Relaxed structures: CoCu6Al

In CoCu6Al, every Cu atom was replaced by Ag or Ir. Each began in the structure of CoCu6Al, and the atoms and the lattice relaxed within its symmetry.

CoIr6Al (P4/mmm), held on the lattice of CoCu6Al, relaxed in PBEsol (VASP):
{"group": "P4/mmm", "cell": {"a": 3.609, "c": 7.065}, "sites": [["Al", "1d", 0.5, 0.5, 0.5], ["Co", "1a", 0, 0, 0], ["Ir", "1b", 0, 0, 0.5], ["Ir", "1c", 0.5, 0.5, 0], ["Ir", "4i", 0, 0.5, 0.2445]]}
